Relaxed structures: SnGeSeTe

Biaxial strain was applied to SnGeSeTe in the (10-10) plane. Positive strain is tensile. The atoms and the rest of the lattice relaxed, so that the only stress is the imposed one.

SnGeSeTe (R3m), unstable to distortion according to a learned potential, relaxed in HSE06 (VASP):
{"group": "R3m", "cell": {"a": 4.198, "c": 21.783}, "sites": [["Ge", "3a", 0, 0, 0.5033], ["Se", "3a", 0, 0, 0.7463], ["Sn", "3a", 0, 0, 0.0128], ["Te", "3a", 0, 0, 0.2375]]}

SnGeSeTe (R3m), unstable to distortion according to a learned potential, relaxed in LDA (GPAW):
{"group": "R3m", "cell": {"a": 4.139, "c": 20.641}, "sites": [["Ge", "3a", 0, 0, 0.5004], ["Se", "3a", 0, 0, 0.2498], ["Sn", "3a", 0, 0, 0.9897], ["Te", "3a", 0, 0, 0.7602]]}

SnGeSeTe (R3m), unstable to distortion according to a learned potential, relaxed in mBEEF (VASP):
{"group": "R3m", "cell": {"a": 4.192, "c": 21.48}, "sites": [["Ge", "3a", 0, 0, 0.5031], ["Se", "3a", 0, 0, 0.7469], ["Sn", "3a", 0, 0, 0.0117], ["Te", "3a", 0, 0, 0.2384]]}

SnGeSeTe (R3m), -2% biaxial strain in the (10-10) plane, relaxed in HSE06 (VASP):
{"group": "Cm", "cell": {"a": 7.377, "b": 4.115, "c": 7.477, "beta": 108.05}, "sites": [["Ge", "2a", 0.4953, 0, 0.4934], ["Se", "2a", 0.2551, 0, 0.7576], ["Sn", "2a", 0.4855, 0.5, 0.9637], ["Te", "2a", 0.264, 0.5, 0.2853]]}

SnGeSeTe (R3m), -2% biaxial strain in the (10-10) plane, relaxed in PBEsol (VASP):
{"group": "Cm", "cell": {"a": 7.354, "b": 4.097, "c": 7.217, "beta": 108.84}, "sites": [["Ge", "2a", 0.0006, 0.5, 0.5039], ["Se", "2a", 0.2496, 0, 0.7465], ["Sn", "2a", 0.4891, 0.5, 0.9706], ["Te", "2a", 0.2607, 0.5, 0.279]]}

SnGeSeTe (R3m), -2% biaxial strain in the (10-10) plane, relaxed in r2SCAN (VASP):
{"group": "Cm", "cell": {"a": 7.389, "b": 4.122, "c": 7.567, "beta": 107.81}, "sites": [["Ge", "2a", 0.4945, 0, 0.4904], ["Se", "2a", 0.256, 0, 0.7609], ["Sn", "2a", 0.4851, 0.5, 0.9623], ["Te", "2a", 0.2644, 0.5, 0.2864]]}

SnGeSeTe (R3m), -2% biaxial strain in the (10-10) plane, relaxed in mBEEF (VASP):
{"group": "Cm", "cell": {"a": 7.349, "b": 4.108, "c": 7.401, "beta": 108.49}, "sites": [["Ge", "2a", 0.4972, 0, 0.4926], ["Se", "2a", 0.253, 0, 0.7571], ["Sn", "2a", 0.4877, 0.5, 0.9674], ["Te", "2a", 0.262, 0.5, 0.283]]}

SnGeSeTe (R3m), -1% biaxial strain in the (10-10) plane, relaxed in HSE06 (VASP):
{"group": "Cm", "cell": {"a": 7.322, "b": 4.157, "c": 7.564, "beta": 108.28}, "sites": [["Ge", "2a", 0.4961, 0, 0.4919], ["Se", "2a", 0.2542, 0, 0.7591], ["Sn", "2a", 0.4864, 0.5, 0.9626], ["Te", "2a", 0.2632, 0.5, 0.2865]]}

SnGeSeTe (R3m), -1% biaxial strain in the (10-10) plane, relaxed in PBEsol (VASP):
{"group": "Cm", "cell": {"a": 7.294, "b": 4.138, "c": 7.296, "beta": 108.97}, "sites": [["Ge", "2a", 0.0003, 0.5, 0.5022], ["Se", "2a", 0.2499, 0, 0.7481], ["Sn", "2a", 0.4892, 0.5, 0.9696], ["Te", "2a", 0.2607, 0.5, 0.2801]]}

SnGeSeTe (R3m), -1% biaxial strain in the (10-10) plane, relaxed in r2SCAN (VASP):
{"group": "Cm", "cell": {"a": 7.338, "b": 4.164, "c": 7.654, "beta": 108.02}, "sites": [["Ge", "2a", 0.4952, 0, 0.4888], ["Se", "2a", 0.2552, 0, 0.7625], ["Sn", "2a", 0.486, 0.5, 0.9612], ["Te", "2a", 0.2635, 0.5, 0.2875]]}

SnGeSeTe (R3m), -1% biaxial strain in the (10-10) plane, relaxed in mBEEF (VASP):
{"group": "Cm", "cell": {"a": 7.301, "b": 4.15, "c": 7.484, "beta": 108.65}, "sites": [["Ge", "2a", 0.4978, 0, 0.4918], ["Se", "2a", 0.2524, 0, 0.7582], ["Sn", "2a", 0.488, 0.5, 0.9659], ["Te", "2a", 0.2617, 0.5, 0.2841]]}

SnGeSeTe (R3m), +1% biaxial strain in the (10-10) plane, relaxed in HSE06 (VASP):
{"group": "Cm", "cell": {"a": 7.222, "b": 4.241, "c": 7.734, "beta": 108.67}, "sites": [["Ge", "2a", 0.0032, 0.5, 0.5112], ["Se", "2a", 0.2465, 0.5, 0.2377], ["Sn", "2a", 0.0124, 0, 0.0397], ["Te", "2a", 0.2379, 0, 0.7114]]}

SnGeSeTe (R3m), +1% biaxial strain in the (10-10) plane, relaxed in PBEsol (VASP):
{"group": "Cm", "cell": {"a": 7.19, "b": 4.222, "c": 7.455, "beta": 109.22}, "sites": [["Ge", "2a", 0.0003, 0.5, 0.5014], ["Se", "2a", 0.2496, 0.5, 0.2482], ["Sn", "2a", 0.0105, 0, 0.0331], ["Te", "2a", 0.2395, 0, 0.7173]]}

SnGeSeTe (R3m), +1% biaxial strain in the (10-10) plane, relaxed in r2SCAN (VASP):
{"group": "Cm", "cell": {"a": 7.233, "b": 4.248, "c": 7.831, "beta": 108.51}, "sites": [["Ge", "2a", 0.0041, 0.5, 0.5145], ["Se", "2a", 0.2453, 0.5, 0.2342], ["Sn", "2a", 0.013, 0, 0.041], ["Te", "2a", 0.2375, 0, 0.7103]]}

SnGeSeTe (R3m), +1% biaxial strain in the (10-10) plane, relaxed in mBEEF (VASP):
{"group": "Cm", "cell": {"a": 7.223, "b": 4.234, "c": 7.64, "beta": 108.76}, "sites": [["Ge", "2a", 0.0027, 0.5, 0.5109], ["Se", "2a", 0.2468, 0.5, 0.2386], ["Sn", "2a", 0.0123, 0, 0.0365], ["Te", "2a", 0.2381, 0, 0.714]]}

SnGeSeTe (R3m), +2% biaxial strain in the (10-10) plane, relaxed in HSE06 (VASP):
{"group": "Cm", "cell": {"a": 7.174, "b": 4.283, "c": 7.818, "beta": 108.85}, "sites": [["Ge", "2a", 0.0036, 0.5, 0.5127], ["Se", "2a", 0.2462, 0.5, 0.2361], ["Sn", "2a", 0.0121, 0, 0.041], ["Te", "2a", 0.2381, 0, 0.7102]]}

SnGeSeTe (R3m), +2% biaxial strain in the (10-10) plane, relaxed in PBEsol (VASP):
{"group": "Cm", "cell": {"a": 7.137, "b": 4.264, "c": 7.536, "beta": 109.39}, "sites": [["Ge", "2a", 0.0007, 0.5, 0.5031], ["Se", "2a", 0.2492, 0.5, 0.2464], ["Sn", "2a", 0.0104, 0, 0.0344], ["Te", "2a", 0.2397, 0, 0.716]]}

SnGeSeTe (R3m), +2% biaxial strain in the (10-10) plane, relaxed in r2SCAN (VASP):
{"group": "Cm", "cell": {"a": 7.186, "b": 4.29, "c": 7.918, "beta": 108.74}, "sites": [["Ge", "2a", 0.0041, 0.5, 0.5157], ["Se", "2a", 0.2454, 0.5, 0.2328], ["Sn", "2a", 0.0124, 0, 0.0423], ["Te", "2a", 0.2381, 0, 0.7092]]}

SnGeSeTe (R3m), +2% biaxial strain in the (10-10) plane, relaxed in LDA (GPAW):
{"group": "Cm", "cell": {"a": 7.067, "b": 4.222, "c": 7.439, "beta": 109.42}, "sites": [["Ge", "2a", 0.4995, 0, 0.4977], ["Se", "2a", 0.2505, 0, 0.7527], ["Sn", "2a", 0.4898, 0.5, 0.9663], ["Te", "2a", 0.2602, 0.5, 0.2833]]}

SnGeSeTe (R3m), +2% biaxial strain in the (10-10) plane, relaxed in mBEEF (VASP):
{"group": "Cm", "cell": {"a": 7.18, "b": 4.275, "c": 7.722, "beta": 108.9}, "sites": [["Ge", "2a", 0.496, 0, 0.4874], ["Se", "2a", 0.2543, 0, 0.7633], ["Sn", "2a", 0.4878, 0.5, 0.9619], ["Te", "2a", 0.2619, 0.5, 0.2874]]}

SnGeSeTe (R3m), +2% biaxial strain in the (10-10) plane, other dimensions held, relaxed in HSE06 (VASP):
{"group": "Cm", "cell": {"a": 7.273, "b": 4.283, "c": 7.787, "beta": 108.14}, "sites": [["Ge", "2a", 0.4942, 0, 0.4866], ["Se", "2a", 0.2559, 0, 0.7649], ["Sn", "2a", 0.4863, 0.5, 0.9583], ["Te", "2a", 0.2635, 0.5, 0.2903]]}

SnGeSeTe (R3m), +2% biaxial strain in the (10-10) plane, other dimensions held, relaxed in PBEsol (VASP):
{"group": "Cm", "cell": {"a": 7.24, "b": 4.264, "c": 7.508, "beta": 108.75}, "sites": [["Ge", "2a", 0.4971, 0, 0.4959], ["Se", "2a", 0.2529, 0, 0.7548], ["Sn", "2a", 0.4879, 0.5, 0.9647], ["Te", "2a", 0.2621, 0.5, 0.2846]]}

SnGeSeTe (R3m), +2% biaxial strain in the (10-10) plane, other dimensions held, relaxed in r2SCAN (VASP):
{"group": "Cm", "cell": {"a": 7.285, "b": 4.29, "c": 7.883, "beta": 107.94}, "sites": [["Ge", "2a", 0.4933, 0, 0.4836], ["Se", "2a", 0.2571, 0, 0.7681], ["Sn", "2a", 0.4857, 0.5, 0.957], ["Te", "2a", 0.2639, 0.5, 0.2913]]}

SnGeSeTe (R3m), +2% biaxial strain in the (10-10) plane, other dimensions held, relaxed in mBEEF (VASP):
{"group": "Cm", "cell": {"a": 7.26, "b": 4.275, "c": 7.697, "beta": 108.33}, "sites": [["Ge", "2a", 0.4911, 0, 0.4856], ["Se", "2a", 0.2585, 0, 0.7651], ["Sn", "2a", 0.4876, 0.5, 0.9616], ["Te", "2a", 0.2628, 0.5, 0.2877]]}
